Relaxed structures: SrSb2O6

In SrSb2O6, every Sr atom was replaced by Ca or Ba. Each began in the structure of SrSb2O6, and the atoms and the lattice relaxed within its symmetry.

CaSb2O6 (P-31m), relaxed in LAK (VASP):
{"group": "P-31m", "cell": {"a": 5.284, "c": 5.015}, "sites": [["Ca", "1a", 0, 0, 0], ["O", "6k", 0, 0.3691, 0.2833], ["Sb", "2d", "1/3", "2/3", 0.5]]}

BaSb2O6 (P-31m), relaxed in PBE (VASP):
{"group": "P-31m", "cell": {"a": 5.387, "c": 5.836}, "sites": [["Ba", "1a", 0, 0, 0], ["O", "6k", 0, 0.3848, 0.3048], ["Sb", "2d", "1/3", "2/3", 0.5]]}

BaSb2O6 (P-31m), relaxed in LAK (VASP):
{"group": "P-31m", "cell": {"a": 5.348, "c": 5.805}, "sites": [["Ba", "1a", 0, 0, 0], ["O", "6k", 0, 0.3862, 0.3075], ["Sb", "2d", "1/3", "2/3", 0.5]]}

BaSb2O6 (P-31m), held on the lattice of SrSb2O6, relaxed in PBE (VASP):
{"group": "P-31m", "cell": {"a": 5.353, "c": 5.464}, "sites": [["Ba", "1a", 0, 0, 0], ["O", "6k", 0, 0.3883, 0.2926], ["Sb", "2d", "1/3", "2/3", 0.5]]}

BaSb2O6 (P-31m), held on the lattice of SrSb2O6, relaxed in LAK (VASP):
{"group": "P-31m", "cell": {"a": 5.317, "c": 5.382}, "sites": [["Ba", "1a", 0, 0, 0], ["O", "6k", 0, 0.3912, 0.2933], ["Sb", "2d", "1/3", "2/3", 0.5]]}
